Relaxed structures: In3Al2P2As3

Biaxial strain was applied to In3Al2P2As3 in the (0001) plane. Positive strain is tensile. Indices refer to the conventional cell of the ordered crystal (R3m). The atoms and the rest of the lattice relaxed, so that the only stress is the imposed one.

In3Al2P2As3 (R3m), relaxed in HSE06 (our DFT code):
{"group": "R3m", "cell": {"a": 4.135, "c": 50.832}, "sites": [["Al", "3a", 0, 0, 0.4513], ["Al", "3a", 0, 0, 0.8483], ["As", "3a", 0, 0, 0.0027], ["As", "3a", 0, 0, 0.5983], ["As", "3a", 0, 0, 0.7998], ["In", "3a", 0, 0, 0.0544], ["In", "3a", 0, 0, 0.2454], ["In", "3a", 0, 0, 0.6499], ["P", "3a", 0, 0, 0.195], ["P", "3a", 0, 0, 0.4049]]}

In3Al2P2As3 (R3m), relaxed in PBEsol (our DFT code):
{"group": "R3m", "cell": {"a": 4.124, "c": 50.673}, "sites": [["Al", "3a", 0, 0, 0.1516], ["Al", "3a", 0, 0, 0.5486], ["As", "3a", 0, 0, 0.2002], ["As", "3a", 0, 0, 0.4017], ["As", "3a", 0, 0, 0.9973], ["In", "3a", 0, 0, 0.3501], ["In", "3a", 0, 0, 0.7547], ["In", "3a", 0, 0, 0.9456], ["P", "3a", 0, 0, 0.5951], ["P", "3a", 0, 0, 0.8051]]}

In3Al2P2As3 (R3m), relaxed in r2SCAN (our DFT code):
{"group": "R3m", "cell": {"a": 4.135, "c": 50.862}, "sites": [["Al", "3a", 0, 0, 0.4514], ["Al", "3a", 0, 0, 0.8483], ["As", "3a", 0, 0, 0.0027], ["As", "3a", 0, 0, 0.5983], ["As", "3a", 0, 0, 0.7998], ["In", "3a", 0, 0, 0.0544], ["In", "3a", 0, 0, 0.2454], ["In", "3a", 0, 0, 0.6499], ["P", "3a", 0, 0, 0.1949], ["P", "3a", 0, 0, 0.405]]}

In3Al2P2As3 (R3m), relaxed in B3LYP (our DFT code):
{"group": "R3m", "cell": {"a": 4.186, "c": 51.501}, "sites": [["Al", "3a", 0, 0, 0.4513], ["Al", "3a", 0, 0, 0.8481], ["As", "3a", 0, 0, 0.0027], ["As", "3a", 0, 0, 0.5982], ["As", "3a", 0, 0, 0.7998], ["In", "3a", 0, 0, 0.0545], ["In", "3a", 0, 0, 0.2454], ["In", "3a", 0, 0, 0.65], ["P", "3a", 0, 0, 0.1949], ["P", "3a", 0, 0, 0.4051]]}

In3Al2P2As3 (R3m), relaxed in LDA (CP2K):
{"group": "R3m", "cell": {"a": 4.096, "c": 50.349}, "sites": [["Al", "3a", 0, 0, 0.4514], ["Al", "3a", 0, 0, 0.8484], ["As", "3a", 0, 0, 0.0027], ["As", "3a", 0, 0, 0.5983], ["As", "3a", 0, 0, 0.7998], ["In", "3a", 0, 0, 0.0544], ["In", "3a", 0, 0, 0.2453], ["In", "3a", 0, 0, 0.6499], ["P", "3a", 0, 0, 0.1949], ["P", "3a", 0, 0, 0.4049]]}

In3Al2P2As3 (R3m), -1% biaxial strain in the (0001) plane, relaxed in HSE06 (our DFT code):
{"group": "R3m", "cell": {"a": 4.094, "c": 51.111}, "sites": [["Al", "3a", 0, 0, 0.1518], ["Al", "3a", 0, 0, 0.5487], ["As", "3a", 0, 0, 0.2], ["As", "3a", 0, 0, 0.4016], ["As", "3a", 0, 0, 0.9971], ["In", "3a", 0, 0, 0.3503], ["In", "3a", 0, 0, 0.7548], ["In", "3a", 0, 0, 0.9458], ["P", "3a", 0, 0, 0.5949], ["P", "3a", 0, 0, 0.805]]}

In3Al2P2As3 (R3m), -1% biaxial strain in the (0001) plane, relaxed in PBEsol (our DFT code):
{"group": "R3m", "cell": {"a": 4.083, "c": 50.972}, "sites": [["Al", "3a", 0, 0, 0.1517], ["Al", "3a", 0, 0, 0.5487], ["As", "3a", 0, 0, 0.2], ["As", "3a", 0, 0, 0.4016], ["As", "3a", 0, 0, 0.9971], ["In", "3a", 0, 0, 0.3503], ["In", "3a", 0, 0, 0.7549], ["In", "3a", 0, 0, 0.9458], ["P", "3a", 0, 0, 0.5949], ["P", "3a", 0, 0, 0.805]]}

In3Al2P2As3 (R3m), -1% biaxial strain in the (0001) plane, relaxed in r2SCAN (our DFT code):
{"group": "R3m", "cell": {"a": 4.094, "c": 51.142}, "sites": [["Al", "3a", 0, 0, 0.4513], ["Al", "3a", 0, 0, 0.8482], ["As", "3a", 0, 0, 0.0029], ["As", "3a", 0, 0, 0.5984], ["As", "3a", 0, 0, 0.8], ["In", "3a", 0, 0, 0.0542], ["In", "3a", 0, 0, 0.2451], ["In", "3a", 0, 0, 0.6497], ["P", "3a", 0, 0, 0.195], ["P", "3a", 0, 0, 0.4052]]}

In3Al2P2As3 (R3m), -1% biaxial strain in the (0001) plane, relaxed in B3LYP (our DFT code):
{"group": "R3m", "cell": {"a": 4.145, "c": 51.743}, "sites": [["Al", "3a", 0, 0, 0.152], ["Al", "3a", 0, 0, 0.5487], ["As", "3a", 0, 0, 0.2], ["As", "3a", 0, 0, 0.4017], ["As", "3a", 0, 0, 0.9971], ["In", "3a", 0, 0, 0.3502], ["In", "3a", 0, 0, 0.7548], ["In", "3a", 0, 0, 0.9457], ["P", "3a", 0, 0, 0.5947], ["P", "3a", 0, 0, 0.8051]]}

In3Al2P2As3 (R3m), -0.5% biaxial strain in the (0001) plane, relaxed in HSE06 (our DFT code):
{"group": "R3m", "cell": {"a": 4.115, "c": 50.97}, "sites": [["Al", "3a", 0, 0, 0.1517], ["Al", "3a", 0, 0, 0.5487], ["As", "3a", 0, 0, 0.2001], ["As", "3a", 0, 0, 0.4017], ["As", "3a", 0, 0, 0.9972], ["In", "3a", 0, 0, 0.3502], ["In", "3a", 0, 0, 0.7547], ["In", "3a", 0, 0, 0.9457], ["P", "3a", 0, 0, 0.595], ["P", "3a", 0, 0, 0.805]]}

In3Al2P2As3 (R3m), -0.5% biaxial strain in the (0001) plane, relaxed in PBEsol (our DFT code):
{"group": "R3m", "cell": {"a": 4.103, "c": 50.822}, "sites": [["Al", "3a", 0, 0, 0.4514], ["Al", "3a", 0, 0, 0.8484], ["As", "3a", 0, 0, 0.0028], ["As", "3a", 0, 0, 0.5984], ["As", "3a", 0, 0, 0.7999], ["In", "3a", 0, 0, 0.0543], ["In", "3a", 0, 0, 0.2452], ["In", "3a", 0, 0, 0.6498], ["P", "3a", 0, 0, 0.1949], ["P", "3a", 0, 0, 0.405]]}

In3Al2P2As3 (R3m), -0.5% biaxial strain in the (0001) plane, relaxed in r2SCAN (our DFT code):
{"group": "R3m", "cell": {"a": 4.114, "c": 51.001}, "sites": [["Al", "3a", 0, 0, 0.1518], ["Al", "3a", 0, 0, 0.5486], ["As", "3a", 0, 0, 0.2001], ["As", "3a", 0, 0, 0.4016], ["As", "3a", 0, 0, 0.9972], ["In", "3a", 0, 0, 0.3502], ["In", "3a", 0, 0, 0.7547], ["In", "3a", 0, 0, 0.9457], ["P", "3a", 0, 0, 0.5949], ["P", "3a", 0, 0, 0.8051]]}

In3Al2P2As3 (R3m), -0.5% biaxial strain in the (0001) plane, relaxed in B3LYP (our DFT code):
{"group": "R3m", "cell": {"a": 4.166, "c": 51.62}, "sites": [["Al", "3a", 0, 0, 0.4513], ["Al", "3a", 0, 0, 0.8481], ["As", "3a", 0, 0, 0.0028], ["As", "3a", 0, 0, 0.5983], ["As", "3a", 0, 0, 0.7999], ["In", "3a", 0, 0, 0.0544], ["In", "3a", 0, 0, 0.2453], ["In", "3a", 0, 0, 0.6499], ["P", "3a", 0, 0, 0.1949], ["P", "3a", 0, 0, 0.4052]]}

In3Al2P2As3 (R3m), +0.5% biaxial strain in the (0001) plane, relaxed in HSE06 (our DFT code):
{"group": "R3m", "cell": {"a": 4.156, "c": 50.696}, "sites": [["Al", "3a", 0, 0, 0.4514], ["Al", "3a", 0, 0, 0.8484], ["As", "3a", 0, 0, 0.0026], ["As", "3a", 0, 0, 0.5982], ["As", "3a", 0, 0, 0.7997], ["In", "3a", 0, 0, 0.0545], ["In", "3a", 0, 0, 0.2455], ["In", "3a", 0, 0, 0.65], ["P", "3a", 0, 0, 0.1949], ["P", "3a", 0, 0, 0.4048]]}

In3Al2P2As3 (R3m), +0.5% biaxial strain in the (0001) plane, relaxed in PBEsol (our DFT code):
{"group": "R3m", "cell": {"a": 4.144, "c": 50.527}, "sites": [["Al", "3a", 0, 0, 0.1515], ["Al", "3a", 0, 0, 0.5486], ["As", "3a", 0, 0, 0.2003], ["As", "3a", 0, 0, 0.4018], ["As", "3a", 0, 0, 0.9974], ["In", "3a", 0, 0, 0.35], ["In", "3a", 0, 0, 0.7545], ["In", "3a", 0, 0, 0.9455], ["P", "3a", 0, 0, 0.5952], ["P", "3a", 0, 0, 0.8052]]}

In3Al2P2As3 (R3m), +0.5% biaxial strain in the (0001) plane, relaxed in r2SCAN (our DFT code):
{"group": "R3m", "cell": {"a": 4.156, "c": 50.725}, "sites": [["Al", "3a", 0, 0, 0.1517], ["Al", "3a", 0, 0, 0.5486], ["As", "3a", 0, 0, 0.2003], ["As", "3a", 0, 0, 0.4018], ["As", "3a", 0, 0, 0.9974], ["In", "3a", 0, 0, 0.35], ["In", "3a", 0, 0, 0.7545], ["In", "3a", 0, 0, 0.9456], ["P", "3a", 0, 0, 0.5951], ["P", "3a", 0, 0, 0.8051]]}

In3Al2P2As3 (R3m), +0.5% biaxial strain in the (0001) plane, relaxed in B3LYP (our DFT code):
{"group": "R3m", "cell": {"a": 4.208, "c": 51.382}, "sites": [["Al", "3a", 0, 0, 0.1519], ["Al", "3a", 0, 0, 0.5487], ["As", "3a", 0, 0, 0.2002], ["As", "3a", 0, 0, 0.4018], ["As", "3a", 0, 0, 0.9974], ["In", "3a", 0, 0, 0.3499], ["In", "3a", 0, 0, 0.7545], ["In", "3a", 0, 0, 0.9455], ["P", "3a", 0, 0, 0.595], ["P", "3a", 0, 0, 0.8051]]}

In3Al2P2As3 (R3m), +1% biaxial strain in the (0001) plane, relaxed in HSE06 (our DFT code):
{"group": "R3m", "cell": {"a": 4.177, "c": 50.562}, "sites": [["Al", "3a", 0, 0, 0.4514], ["Al", "3a", 0, 0, 0.8484], ["As", "3a", 0, 0, 0.0025], ["As", "3a", 0, 0, 0.5981], ["As", "3a", 0, 0, 0.7996], ["In", "3a", 0, 0, 0.0546], ["In", "3a", 0, 0, 0.2456], ["In", "3a", 0, 0, 0.6501], ["P", "3a", 0, 0, 0.1949], ["P", "3a", 0, 0, 0.4047]]}

In3Al2P2As3 (R3m), +1% biaxial strain in the (0001) plane, relaxed in PBEsol (our DFT code):
{"group": "R3m", "cell": {"a": 4.165, "c": 50.383}, "sites": [["Al", "3a", 0, 0, 0.1515], ["Al", "3a", 0, 0, 0.5485], ["As", "3a", 0, 0, 0.2004], ["As", "3a", 0, 0, 0.4019], ["As", "3a", 0, 0, 0.9975], ["In", "3a", 0, 0, 0.3499], ["In", "3a", 0, 0, 0.7544], ["In", "3a", 0, 0, 0.9454], ["P", "3a", 0, 0, 0.5953], ["P", "3a", 0, 0, 0.8052]]}

In3Al2P2As3 (R3m), +1% biaxial strain in the (0001) plane, relaxed in r2SCAN (our DFT code):
{"group": "R3m", "cell": {"a": 4.176, "c": 50.591}, "sites": [["Al", "3a", 0, 0, 0.1516], ["Al", "3a", 0, 0, 0.5486], ["As", "3a", 0, 0, 0.2003], ["As", "3a", 0, 0, 0.4018], ["As", "3a", 0, 0, 0.9975], ["In", "3a", 0, 0, 0.3499], ["In", "3a", 0, 0, 0.7544], ["In", "3a", 0, 0, 0.9455], ["P", "3a", 0, 0, 0.5952], ["P", "3a", 0, 0, 0.8052]]}

In3Al2P2As3 (R3m), +1% biaxial strain in the (0001) plane, relaxed in B3LYP (our DFT code):
{"group": "R3m", "cell": {"a": 4.229, "c": 51.266}, "sites": [["Al", "3a", 0, 0, 0.1518], ["Al", "3a", 0, 0, 0.5487], ["As", "3a", 0, 0, 0.2003], ["As", "3a", 0, 0, 0.4019], ["As", "3a", 0, 0, 0.9975], ["In", "3a", 0, 0, 0.3499], ["In", "3a", 0, 0, 0.7544], ["In", "3a", 0, 0, 0.9454], ["P", "3a", 0, 0, 0.5951], ["P", "3a", 0, 0, 0.8051]]}

In3Al2P2As3 (R3m), +1% biaxial strain in the (0001) plane, relaxed in LDA (CP2K):
{"group": "R3m", "cell": {"a": 4.137, "c": 50.065}, "sites": [["Al", "3a", 0, 0, 0.4515], ["Al", "3a", 0, 0, 0.8485], ["As", "3a", 0, 0, 0.0025], ["As", "3a", 0, 0, 0.5981], ["As", "3a", 0, 0, 0.7996], ["In", "3a", 0, 0, 0.0545], ["In", "3a", 0, 0, 0.2456], ["In", "3a", 0, 0, 0.6501], ["P", "3a", 0, 0, 0.1948], ["P", "3a", 0, 0, 0.4047]]}

In3Al2P2As3 (R3m), +1% biaxial strain in the (0001) plane, other dimensions held, relaxed in HSE06 (our DFT code):
{"group": "R3m", "cell": {"a": 4.177, "c": 50.832}, "sites": [["Al", "3a", 0, 0, 0.4513], ["Al", "3a", 0, 0, 0.8484], ["As", "3a", 0, 0, 0.0025], ["As", "3a", 0, 0, 0.5982], ["As", "3a", 0, 0, 0.7997], ["In", "3a", 0, 0, 0.0545], ["In", "3a", 0, 0, 0.2456], ["In", "3a", 0, 0, 0.6501], ["P", "3a", 0, 0, 0.195], ["P", "3a", 0, 0, 0.4047]]}

In3Al2P2As3 (R3m), +1% biaxial strain in the (0001) plane, other dimensions held, relaxed in PBEsol (our DFT code):
{"group": "R3m", "cell": {"a": 4.165, "c": 50.673}, "sites": [["Al", "3a", 0, 0, 0.1515], ["Al", "3a", 0, 0, 0.5486], ["As", "3a", 0, 0, 0.2003], ["As", "3a", 0, 0, 0.4018], ["As", "3a", 0, 0, 0.9974], ["In", "3a", 0, 0, 0.35], ["In", "3a", 0, 0, 0.7545], ["In", "3a", 0, 0, 0.9455], ["P", "3a", 0, 0, 0.5953], ["P", "3a", 0, 0, 0.8051]]}

In3Al2P2As3 (R3m), +1% biaxial strain in the (0001) plane, other dimensions held, relaxed in r2SCAN (our DFT code):
{"group": "R3m", "cell": {"a": 4.176, "c": 50.862}, "sites": [["Al", "3a", 0, 0, 0.1517], ["Al", "3a", 0, 0, 0.5486], ["As", "3a", 0, 0, 0.2003], ["As", "3a", 0, 0, 0.4018], ["As", "3a", 0, 0, 0.9974], ["In", "3a", 0, 0, 0.35], ["In", "3a", 0, 0, 0.7544], ["In", "3a", 0, 0, 0.9455], ["P", "3a", 0, 0, 0.5952], ["P", "3a", 0, 0, 0.8051]]}

In3Al2P2As3 (R3m), +1% biaxial strain in the (0001) plane, other dimensions held, relaxed in B3LYP (our DFT code):
{"group": "R3m", "cell": {"a": 4.229, "c": 51.503}, "sites": [["Al", "3a", 0, 0, 0.1519], ["Al", "3a", 0, 0, 0.5487], ["As", "3a", 0, 0, 0.2003], ["As", "3a", 0, 0, 0.4019], ["As", "3a", 0, 0, 0.9975], ["In", "3a", 0, 0, 0.3499], ["In", "3a", 0, 0, 0.7544], ["In", "3a", 0, 0, 0.9455], ["P", "3a", 0, 0, 0.595], ["P", "3a", 0, 0, 0.8051]]}
